Relaxed structures: NaYSi2O6

In NaYSi2O6 at 4 GPa, every Na atom was replaced by Li, K or Ag. Each began in the structure of NaYSi2O6, and the atoms and the lattice relaxed at 4 GPa within its symmetry.

NaYSi2O6 (P4/mmm), at 4 GPa, relaxed in PBEsol (VASP):
{"group": "P4/mmm", "cell": {"a": 3.529, "c": 7.141}, "sites": [["Na", "1d", 0.5, 0.5, 0.5], ["O", "1a", 0, 0, 0], ["O", "1b", 0, 0, 0.5], ["O", "4i", 0, 0.5, 0.236], ["Si", "2g", 0, 0, 0.2623], ["Y", "1c", 0.5, 0.5, 0]]}

LiYSi2O6 (P4/mmm), at 4 GPa, relaxed in PBEsol (VASP):
{"group": "P4/mmm", "cell": {"a": 3.503, "c": 7.143}, "sites": [["Li", "1d", 0.5, 0.5, 0.5], ["O", "1a", 0, 0, 0], ["O", "1b", 0, 0, 0.5], ["O", "4i", 0, 0.5, 0.2384], ["Si", "2g", 0, 0, 0.2642], ["Y", "1c", 0.5, 0.5, 0]]}

KYSi2O6 (P4/mmm), at 4 GPa, relaxed in PBEsol (VASP):
{"group": "P4/mmm", "cell": {"a": 3.596, "c": 7.139}, "sites": [["K", "1d", 0.5, 0.5, 0.5], ["O", "1a", 0, 0, 0], ["O", "1b", 0, 0, 0.5], ["O", "4i", 0, 0.5, 0.2297], ["Si", "2g", 0, 0, 0.2578], ["Y", "1c", 0.5, 0.5, 0]]}

AgYSi2O6 (P4/mmm), at 4 GPa, relaxed in PBEsol (VASP):
{"group": "P4/mmm", "cell": {"a": 3.554, "c": 7.21}, "sites": [["Ag", "1d", 0.5, 0.5, 0.5], ["O", "1a", 0, 0, 0], ["O", "1b", 0, 0, 0.5], ["O", "4i", 0, 0.5, 0.2303], ["Si", "2g", 0, 0, 0.2593], ["Y", "1c", 0.5, 0.5, 0]]}
